Relaxed structures: LiAl

Hydrostatic pressure was applied to LiAl. The atoms and the lattice relaxed at each pressure.

LiAl (Fd-3m), at 4 GPa, relaxed in r2SCAN (VASP):
{"group": "Fd-3m", "origin": 2, "cell": {"a": 6.188}, "sites": [["Al", "8b", 0.125, 0.125, 0.625], ["Li", "8a", 0.125, 0.125, 0.125]]}

LiAl (Fd-3m), at 4 GPa, relaxed in PBE (GPAW):
{"group": "Fd-3m", "origin": 2, "cell": {"a": 6.217}, "sites": [["Al", "8b", 0.125, 0.125, 0.625], ["Li", "8a", 0.125, 0.125, 0.125]]}

LiAl (Fd-3m), at 4 GPa, relaxed in MS2 (GPAW):
{"group": "Fd-3m", "origin": 2, "cell": {"a": 6.19}, "sites": [["Al", "8b", 0.125, 0.125, 0.625], ["Li", "8a", 0.125, 0.125, 0.125]]}

LiAl (Fd-3m), at 8 GPa, relaxed in r2SCAN (VASP):
{"group": "Fd-3m", "origin": 2, "cell": {"a": 6.073}, "sites": [["Al", "8b", 0.125, 0.125, 0.625], ["Li", "8a", 0.125, 0.125, 0.125]]}

LiAl (Fd-3m), at 8 GPa, relaxed in PBE (GPAW):
{"group": "Fd-3m", "origin": 2, "cell": {"a": 6.101}, "sites": [["Al", "8b", 0.125, 0.125, 0.625], ["Li", "8a", 0.125, 0.125, 0.125]]}

LiAl (Fd-3m), at 8 GPa, relaxed in MS2 (GPAW):
{"group": "Fd-3m", "origin": 2, "cell": {"a": 6.082}, "sites": [["Al", "8b", 0.125, 0.125, 0.625], ["Li", "8a", 0.125, 0.125, 0.125]]}

LiAl (Fd-3m), at 12 GPa, relaxed in r2SCAN (VASP):
{"group": "Fd-3m", "origin": 2, "cell": {"a": 5.983}, "sites": [["Al", "8b", 0.125, 0.125, 0.625], ["Li", "8a", 0.125, 0.125, 0.125]]}

LiAl (Fd-3m), at 12 GPa, relaxed in PBE (GPAW):
{"group": "Fd-3m", "origin": 2, "cell": {"a": 6.006}, "sites": [["Al", "8b", 0.125, 0.125, 0.625], ["Li", "8a", 0.125, 0.125, 0.125]]}

LiAl (Fd-3m), at 12 GPa, relaxed in MS2 (GPAW):
{"group": "Fd-3m", "origin": 2, "cell": {"a": 5.992}, "sites": [["Al", "8b", 0.125, 0.125, 0.625], ["Li", "8a", 0.125, 0.125, 0.125]]}
